Crystal record: CoRuNi2 (Pm)

This crystal was derived from CoNi (P4/nmm) by making a 3 + 3 superlattice of Co and Ru (100) planes ({110} on the underlying cubic axes), then rearranging the Ru and Co atoms into a pattern of space group Pm.

The geometry is from PBEsol (VASP, 450 eV cutoff) under symmetry constraints. Single-point runs followed with r2SCAN (VASP). Values from the machine-learned potential PET-OMat-S follow a separate relaxation.

Computing times, on virtual CPUs of a shared Intel Xeon server
Method | k-points | One run
PBEsol (VASP) | 13×5×5 | 3.9 min on 16 CPUs
r2SCAN (VASP) | 13×5×5 | 9.2 min on 16 CPUs
PET-OMat-S | n/a | under 1 s on 1 CPU
One run is the wall time to compute the 12-atom cell from scratch, at fixed geometry with those k-points, plus any analysis of its bands, orbitals and charges, which differs between methods.

The spins were started parallel, and another order may lie lower. The k-mesh alone can make changes of about 3% in the density of states, so its trend here is hardly resolved.

The crystal is monoclinic (Pm). Its primitive cell in extended XYZ format, in Å:
12
Lattice="2.5354 0 0 0 6.9941 -0.0162 0 -0.0176 7.5472" pbc="T T T"
Ru 0 6.075 1.232
Ru 0 6.124 3.742
Ru 1.268 0.861 7.49
Co 0 6.073 6.222
Co 1.268 0.902 2.5
Co 1.268 0.863 5.016
Ni 0 2.626 1.227
Ni 0 2.563 3.764
Ni 0 2.63 6.217
Ni 1.268 4.319 7.483
Ni 1.268 4.271 2.516
Ni 1.268 4.331 5

Formation energy (eV/atom): PBEsol gives 0.098, PET-OMat-S gives 0.101
Spin moment per atom (μB): PBEsol gives 0.47, r2SCAN gives 0.89
Volume per atom (Å³): PBEsol gives 11.15, PET-OMat-S gives 11.61
Bulk modulus (GPa): PET-OMat-S gives 195

It has no band gap in PBEsol, and the states at the Fermi level are mainly Ni d, Co d and Ru d. In Quantum ESPRESSO, PBEsol gives a spin moment per atom of 0.54 μB.

At 0 K, PET-OMat-S finds no imaginary vibration in a supercell of 48 atoms. In PBEsol it is unstable against its elements.